Crystal record: Ti3ZrBi2P2 (P-6m2)

This crystal was modelled from Hf3ZrBi2P2 (P3m1) by replacing Hf by Ti, then rearranging the Zr and Ti atoms into a pattern of space group P3m1.

Structure relaxed by r2SCAN in our DFT code. Also run on that structure: the hybrid HSE06 (our DFT code). Relaxed separately: PBEsol (our DFT code).

Computing times, on virtual CPUs of a shared Intel Xeon server
Method | k-points | One run
r2SCAN (our DFT code) | 10×10×1 | 3.2 min on 1 CPU
r2SCAN (VASP) | 10×10×1 | not given
PBEsol (our DFT code) | 10×10×1 | 2 min on 1 CPU
r2SCAN-L (VASP) | 10×10×1 | not given
HSE06 (our DFT code) | 10×10×1 | 2.8 min on 8 CPUs
One run is the wall time to compute the 16-atom cell from scratch, at fixed geometry with those k-points, plus any analysis of its bands, orbitals and charges, which differs between methods.

The formation energy's elemental references include orthorhombic P. HSE06 tends to make a metal's bands too wide and its moments too large, so a GGA is often nearer to measurement. The density of states is a broadened average over interpolated bands, and can be 20% or more from the value at the Fermi level itself. The k-mesh alone can make changes of about 3% in the density of states, so its trend here is hardly resolved.

{"space_group": "P-6m2 (No. 187)", "abc_angstrom": [3.726, 3.726, 26.076], "angles": [90, 90, 120], "sites": [["P", "2h", 0.3333, 0.6667, 0.1357], ["P", "2h", 0.3333, 0.6667, 0.3782], ["Ti", "2g", 0, 0, 0.3318], ["Ti", "2g", 0, 0, 0.181], ["Zr", "2i", 0.6667, 0.3333, 0.0812], ["Ti", "2i", 0.6667, 0.3333, 0.4246], ["Bi", "2i", 0.6667, 0.3333, 0.2564], ["Bi", "1a", 0, 0, 0], ["Bi", "1b", 0, 0, 0.5]]}

Property | Method and value
Formation energy (eV/atom) | r2SCAN gives −0.916, PBEsol gives −0.896
Volume per atom (Å³) | r2SCAN gives 19.60, PBEsol gives 19.02
Bulk modulus (GPa) | PBEsol gives 114
Density of states within 0.4 eV of E_F (states/eV per atom) | r2SCAN gives 0.48, HSE06 gives 0.36, PBEsol gives 0.52
Shear modulus (GPa) | PBEsol gives 62

It has no band gap in r2SCAN, and the states at the Fermi level are mainly Ti d. It has none in HSE06 either.

At 0 K, PBEsol finds no imaginary vibration at the zone centre.